Relaxed structures: CdSnSe2

In CdSnSe2, every Sn atom was replaced by Ge or Pb. Each began in the structure of CdSnSe2, and the atoms and the lattice relaxed within its symmetry.

CdSnSe2 (P4mm), unstable to distortion according to a learned potential, relaxed in LDA (CP2K):
{"group": "P4mm", "cell": {"a": 5.142, "c": 3.817}, "sites": [["Cd", "1b", 0.5, 0.5, 0.7755], ["Se", "2c", 0, 0.5, 0.958], ["Sn", "1a", 0, 0, 0.3086]]}

CdGeSe2 (P4mm), unstable to distortion according to a learned potential, relaxed in rVV10 (our DFT code):
{"group": "P4mm", "cell": {"a": 5.137, "c": 3.883}, "sites": [["Cd", "1b", 0.5, 0.5, 0.734], ["Ge", "1a", 0, 0, 0.2877], ["Se", "2c", 0, 0.5, 0.9891]]}

CdGeSe2 (P4mm), unstable to distortion according to a learned potential, relaxed in LDA (CP2K):
{"group": "P4mm", "cell": {"a": 4.872, "c": 3.622}, "sites": [["Cd", "1b", 0.5, 0.5, 0.6382], ["Ge", "1a", 0, 0, 0.3291], ["Se", "2c", 0, 0.5, 0.0164]]}

CdPbSe2 (P4mm), unstable to distortion according to a learned potential, relaxed in r2SCAN+rVV10 (our DFT code):
{"group": "P4mm", "cell": {"a": 5.268, "c": 3.986}, "sites": [["Cd", "1b", 0.5, 0.5, 0.8139], ["Pb", "1a", 0, 0, 0.3141], ["Se", "2c", 0, 0.5, 0.936]]}

CdPbSe2 (P4mm), unstable to distortion according to a learned potential, relaxed in rVV10 (our DFT code):
{"group": "P4mm", "cell": {"a": 5.365, "c": 4.024}, "sites": [["Cd", "1b", 0.5, 0.5, 0.8106], ["Pb", "1a", 0, 0, 0.3228], ["Se", "2c", 0, 0.5, 0.9333]]}

CdPbSe2 (P4mm), unstable to distortion according to a learned potential, relaxed in LDA (CP2K):
{"group": "P4mm", "cell": {"a": 5.188, "c": 3.871}, "sites": [["Cd", "1b", 0.5, 0.5, 0.7974], ["Pb", "1a", 0, 0, 0.323], ["Se", "2c", 0, 0.5, 0.9398]]}

CdGeSe2 (P4mm), held on the lattice of CdSnSe2, relaxed in r2SCAN+rVV10 (our DFT code):
{"group": "P4mm", "cell": {"a": 5.213, "c": 4.006}, "sites": [["Cd", "1b", 0.5, 0.5, 0.8069], ["Ge", "1a", 0, 0, 0.239], ["Se", "2c", 0, 0.5, 0.977]]}

CdGeSe2 (P4mm), held on the lattice of CdSnSe2, relaxed in rVV10 (our DFT code):
{"group": "P4mm", "cell": {"a": 5.318, "c": 4.039}, "sites": [["Cd", "1b", 0.5, 0.5, 0.8037], ["Ge", "1a", 0, 0, 0.2483], ["Se", "2c", 0, 0.5, 0.974]]}

CdGeSe2 (P4mm), held on the lattice of CdSnSe2, relaxed in LDA (CP2K):
{"group": "P4mm", "cell": {"a": 5.143, "c": 3.817}, "sites": [["Cd", "1b", 0.5, 0.5, 0.7792], ["Ge", "1a", 0, 0, 0.2632], ["Se", "2c", 0, 0.5, 0.9788]]}
